Crystal record: CaZr4O8 (R-3m)

This crystal was built from CaTi4O8 (R-3m) by replacing Ti by Zr.

Method
We optimised the atoms and lattice with plane-wave PBEsol in VASP, keeping the symmetry. For comparison we relaxed it with the machine-learned potential SevenNet-0.

Computing times, on virtual CPUs of a shared server
Method | k-points | One run
PBEsol (VASP) | 7×7×7 | 2.2 min on 6 CPUs
r2SCAN (VASP) | 7×7×7 | 6.2 min on 6 CPUs
SevenNet-0 | n/a | under 1 s on 1 CPU
One run is the wall time to compute the 13-atom cell from scratch, at fixed geometry with those k-points, plus any analysis of its bands, orbitals and charges, which differs between methods.

A machine-learned potential finds that this structure, once disturbed, distorts and gains at least 10 meV per atom. The density of states is a broadened average over interpolated bands, and can be 20% or more from the value at the Fermi level itself.

Structure
{"space_group": "R-3m (No. 166, hexagonal axes)", "abc_angstrom": [6.375, 6.375, 16.774], "angles": [90, 90, 120], "sites": [["O", "18h", 0.173, 0.346, 0.0683], ["O", "6c", 0, 0, 0.2738], ["Ca", "3b", 0, 0, 0.5], ["Zr", "9e", 0, 0.5, 0], ["Zr", "3a", 0, 0, 0]]}

Properties
Formation energy (eV/atom): PBEsol gives −3.145
Volume per atom (Å³): PBEsol gives 15.14, SevenNet-0 gives 15.60
Bulk modulus (GPa): SevenNet-0 gives 62
Density of states within 0.4 eV of E_F (states/eV per atom): PBEsol gives 0.32

It has no band gap in PBEsol, and the states at the Fermi level are mainly Zr d.

Stability
At 0 K, SevenNet-0 finds no imaginary vibration at the zone centre.